Relaxed structures: ScInO3

In ScInO3, one In atom in 8 was replaced by Ge or Hg. All runs used one cell of 40 atoms, in which the atoms and the lattice relaxed.

Ge substituting for In in ScInO3 (R32), 1 in 8, spin-polarized, relaxed in PBE (Quantum ESPRESSO):
{"group": "R3", "cell": {"a": 10.869, "c": 14.642}, "sites": [["Ge", "3a", 0, 0, 0.8866], ["In", "3a", 0, 0, 0.1027], ["In", "9b", 0.001, 0.5004, 0.8932], ["In", "9b", 0.167, 0.3345, 0.4396], ["O", "9b", 0.0003, 0.8429, 0.0021], ["O", "9b", 0.0006, 0.1456, 0.4997], ["O", "9b", 0.0013, 0.6452, 0.5007], ["O", "9b", 0.0119, 0.833, 0.3332], ["O", "9b", 0.0123, 0.3346, 0.3338], ["O", "9b", 0.0201, 0.1756, 0.8351], ["O", "9b", 0.1658, 0.4752, 0.833], ["O", "9b", 0.1671, 0.6796, 0.3328], ["Sc", "3a", 0, 0, 0.3936], ["Sc", "3a", 0, 0, 0.6053], ["Sc", "9b", 0.0025, 0.5023, 0.6068], ["Sc", "9b", 0.1648, 0.8314, 0.7272]]}

Hg substituting for In in ScInO3 (R32), 1 in 8, spin-polarized, relaxed in PBE (Quantum ESPRESSO):
{"group": "R3", "cell": {"a": 10.941, "c": 14.669}, "sites": [["Hg", "3a", 0, 0, 0.8864], ["In", "3a", 0, 0, 0.1038], ["In", "9b", 0.0008, 0.5002, 0.8926], ["In", "9b", 0.0033, 0.5028, 0.1051], ["O", "9b", 0.0004, 0.3461, 0.9992], ["O", "9b", 0.0019, 0.6456, 0.501], ["O", "9b", 0.0039, 0.8419, 0.0057], ["O", "9b", 0.0127, 0.8344, 0.3328], ["O", "9b", 0.0215, 0.2009, 0.8332], ["O", "9b", 0.1447, 0.0018, 0.4996], ["O", "9b", 0.1676, 0.6791, 0.3341], ["O", "9b", 0.168, 0.4792, 0.8334], ["Sc", "3a", 0, 0, 0.3937], ["Sc", "3a", 0, 0, 0.6058], ["Sc", "9b", 0.0002, 0.5001, 0.606], ["Sc", "9b", 0.0008, 0.4994, 0.3939]]}
